Relaxed structures: HfZr12Al3

One point defect at a time was put into HfZr12Al3: Zr vacancy (site 1 of 5); Zr vacancy (site 2 of 5); Zr vacancy (site 5 of 5). The perfect cell has 32 atoms. Its lattice was held, and the atoms relaxed.

HfZr12Al3 (P4/mmm), relaxed in r2SCAN:
{"group": "P4/mmm", "cell": {"a": 4.416, "c": 17.708}, "sites": [["Al", "1b", 0, 0, 0.5], ["Al", "2g", 0, 0, 0.2539], ["Hf", "1a", 0, 0, 0], ["Zr", "1c", 0.5, 0.5, 0], ["Zr", "1d", 0.5, 0.5, 0.5], ["Zr", "2h", 0.5, 0.5, 0.2561], ["Zr", "4i", 0, 0.5, 0.1303], ["Zr", "4i", 0, 0.5, 0.3775]]}

HfZr12Al3 (P4/mmm), relaxed in PBEsol:
{"group": "P4/mmm", "cell": {"a": 4.348, "c": 17.59}, "sites": [["Al", "1b", 0, 0, 0.5], ["Al", "2g", 0, 0, 0.2538], ["Hf", "1a", 0, 0, 0], ["Zr", "1c", 0.5, 0.5, 0], ["Zr", "1d", 0.5, 0.5, 0.5], ["Zr", "2h", 0.5, 0.5, 0.2551], ["Zr", "4i", 0, 0.5, 0.1305], ["Zr", "4i", 0, 0.5, 0.3776]]}

HfZr12Al3 (P4/mmm), relaxed in r2SCAN+SOC:
{"group": "P4/mmm", "cell": {"a": 4.415, "c": 17.709}, "sites": [["Al", "1b", 0, 0, 0.5], ["Al", "2g", 0, 0, 0.2539], ["Hf", "1a", 0, 0, 0], ["Zr", "1c", 0.5, 0.5, 0], ["Zr", "1d", 0.5, 0.5, 0.5], ["Zr", "2h", 0.5, 0.5, 0.256], ["Zr", "4i", 0, 0.5, 0.1302], ["Zr", "4i", 0, 0.5, 0.3775]]}

A neutral Zr vacancy (site 1 of 5) in HfZr12Al3 (P4/mmm), 32-atom cell, relaxed in r2SCAN:
{"group": "I4/mmm", "cell": {"a": 6.246, "c": 35.417}, "sites": [["Al", "4d", 0, 0.5, 0.25], ["Al", "8g", 0, 0.5, 0.1257], ["Hf", "4c", 0, 0.5, 0], ["Zr", "2b", 0, 0, 0.5], ["Zr", "4e", 0, 0, 0.1275], ["Zr", "4e", 0, 0, 0.2494], ["Zr", "4e", 0, 0, 0.3744], ["Zr", "16m", 0.2482, 0.2482, 0.0639], ["Zr", "16m", 0.2487, 0.2487, 0.3116]]}

A neutral Zr vacancy (site 1 of 5) in HfZr12Al3 (P4/mmm), 32-atom cell, relaxed in PBEsol:
{"group": "I4/mmm", "cell": {"a": 6.149, "c": 35.18}, "sites": [["Al", "4d", 0, 0.5, 0.25], ["Al", "8g", 0, 0.5, 0.1255], ["Hf", "4c", 0, 0.5, 0], ["Zr", "2b", 0, 0, 0.5], ["Zr", "4e", 0, 0, 0.1267], ["Zr", "4e", 0, 0, 0.2496], ["Zr", "4e", 0, 0, 0.3747], ["Zr", "16m", 0.2478, 0.2478, 0.0635], ["Zr", "16m", 0.249, 0.249, 0.3118]]}

A neutral Zr vacancy (site 1 of 5) in HfZr12Al3 (P4/mmm), 32-atom cell, relaxed in r2SCAN+SOC:
{"group": "I4/mmm", "cell": {"a": 6.244, "c": 35.418}, "sites": [["Al", "4d", 0, 0.5, 0.25], ["Al", "8g", 0, 0.5, 0.1257], ["Hf", "4c", 0, 0.5, 0], ["Zr", "2b", 0, 0, 0.5], ["Zr", "4e", 0, 0, 0.1274], ["Zr", "4e", 0, 0, 0.2493], ["Zr", "4e", 0, 0, 0.3744], ["Zr", "16m", 0.2482, 0.2482, 0.0638], ["Zr", "16m", 0.2487, 0.2487, 0.3117]]}

A neutral Zr vacancy (site 2 of 5) in HfZr12Al3 (P4/mmm), 32-atom cell, relaxed in r2SCAN:
{"group": "I4/mmm", "cell": {"a": 6.246, "c": 35.417}, "sites": [["Al", "4c", 0, 0.5, 0], ["Al", "8g", 0, 0.5, 0.1197], ["Hf", "4d", 0, 0.5, 0.25], ["Zr", "2a", 0, 0, 0], ["Zr", "4e", 0, 0, 0.1175], ["Zr", "4e", 0, 0, 0.2516], ["Zr", "4e", 0, 0, 0.3795], ["Zr", "16m", 0.245, 0.245, 0.4425], ["Zr", "16m", 0.2472, 0.2472, 0.1838]]}

A neutral Zr vacancy (site 2 of 5) in HfZr12Al3 (P4/mmm), 32-atom cell, relaxed in PBEsol:
{"group": "I4/mmm", "cell": {"a": 6.149, "c": 35.18}, "sites": [["Al", "4c", 0, 0.5, 0], ["Al", "8g", 0, 0.5, 0.12], ["Hf", "4d", 0, 0.5, 0.25], ["Zr", "2a", 0, 0, 0], ["Zr", "4e", 0, 0, 0.1184], ["Zr", "4e", 0, 0, 0.2508], ["Zr", "4e", 0, 0, 0.379], ["Zr", "16m", 0.2453, 0.2453, 0.4421], ["Zr", "16m", 0.2476, 0.2476, 0.1837]]}

A neutral Zr vacancy (site 2 of 5) in HfZr12Al3 (P4/mmm), 32-atom cell, relaxed in r2SCAN+SOC:
{"group": "I4/mmm", "cell": {"a": 6.244, "c": 35.418}, "sites": [["Al", "4c", 0, 0.5, 0], ["Al", "8g", 0, 0.5, 0.1197], ["Hf", "4d", 0, 0.5, 0.25], ["Zr", "2a", 0, 0, 0], ["Zr", "4e", 0, 0, 0.1175], ["Zr", "4e", 0, 0, 0.2516], ["Zr", "4e", 0, 0, 0.3794], ["Zr", "16m", 0.245, 0.245, 0.4424], ["Zr", "16m", 0.2472, 0.2472, 0.1839]]}

A neutral Zr vacancy (site 5 of 5) in HfZr12Al3 (P4/mmm), 32-atom cell, relaxed in r2SCAN:
31
Lattice="-4.4163 4.4163 0 -4.4163 -4.4163 0 4.4163 0 17.7085" pbc="T T T"
Hf -4.416 0.018 0.016
Hf -4.416 4.399 0.016
Zr -4.416 -2.208 2.28
Zr -4.416 2.208 2.306
Zr -6.624 0 2.353
Zr -2.208 0 2.353
Al -4.416 0.027 4.51
Al 0 -0.027 4.51
Zr -2.219 -2.208 4.59
Zr -2.198 2.208 4.59
Zr -6.624 0 6.693
Zr -2.208 0 6.693
Zr -4.416 2.208 6.691
Zr -2.238 -2.208 8.807
Zr -2.178 2.208 8.807
Al -4.416 0.026 8.851
Al 0 -0.026 8.851
Zr 0 -2.208 11.032
Zr -2.208 0 10.978
Zr 2.208 0 10.978
Zr 0 2.208 11.034
Zr -2.196 -2.208 13.172
Al -4.416 -0.002 13.193
Al 0 0.002 13.193
Zr -2.22 2.208 13.172
Zr 0 -2.208 15.376
Zr -2.208 0 15.403
Zr 2.208 0 15.403
Zr 0 2.208 15.388
Zr -2.202 -2.208 17.702
Zr 2.202 -2.208 17.702

A neutral Zr vacancy (site 5 of 5) in HfZr12Al3 (P4/mmm), 32-atom cell, relaxed in PBEsol:
31
Lattice="-4.348 4.348 0 -4.348 -4.348 0 4.348 0 17.5902" pbc="T T T"
Hf -4.348 0.012 0.019
Hf -4.348 4.336 0.019
Zr -4.348 -2.174 2.275
Zr -6.522 0 2.339
Zr -2.174 0 2.339
Zr -4.348 2.174 2.288
Zr -2.193 -2.174 4.548
Al -4.348 0.022 4.481
Al 0 -0.022 4.481
Zr -2.155 2.174 4.548
Zr -6.522 0 6.642
Zr -2.174 0 6.642
Zr -4.348 2.174 6.645
Zr -2.208 -2.174 8.739
Zr -2.14 2.174 8.739
Al -4.348 0.022 8.786
Al 0 -0.022 8.786
Zr -2.174 0 10.907
Zr 2.174 0 10.907
Zr 0 -2.174 10.96
Zr 0 2.174 10.957
Zr -2.164 -2.174 13.098
Al -4.348 -0.003 13.107
Al 0 0.003 13.107
Zr -2.184 2.174 13.098
Zr 0 -2.174 15.278
Zr -2.174 0 15.302
Zr 2.174 0 15.302
Zr 0 2.174 15.286
Zr -2.172 -2.174 17.586
Zr 2.172 -2.174 17.586

A neutral Zr vacancy (site 5 of 5) in HfZr12Al3 (P4/mmm), 32-atom cell, relaxed in r2SCAN+SOC:
31
Lattice="-4.4154 4.4154 0 -4.4154 -4.4154 0 4.4154 0 17.7089" pbc="T T T"
Hf -4.415 0.02 0.017
Hf -4.415 4.396 0.017
Zr -4.415 -2.208 2.278
Zr -4.415 2.208 2.304
Zr -6.623 0 2.351
Zr -2.208 0 2.351
Al -4.415 0.028 4.509
Al 0 -0.028 4.509
Zr -2.221 -2.208 4.588
Zr -2.195 2.208 4.588
Zr -6.623 0 6.691
Zr -2.208 0 6.691
Zr -4.415 2.208 6.69
Zr -2.238 -2.208 8.806
Zr -2.178 2.208 8.806
Al -4.415 0.026 8.851
Al 0 -0.026 8.851
Zr 0 -2.208 11.032
Zr -2.208 0 10.979
Zr 2.208 0 10.979
Zr 0 2.208 11.035
Zr -2.197 -2.208 13.175
Al -4.415 -0.001 13.194
Al 0 0.001 13.194
Zr -2.218 2.208 13.175
Zr 0 -2.208 15.382
Zr -2.208 0 15.406
Zr 2.208 0 15.406
Zr 0 2.208 15.392
Zr -2.2 -2.208 17.703
Zr 2.2 -2.208 17.703
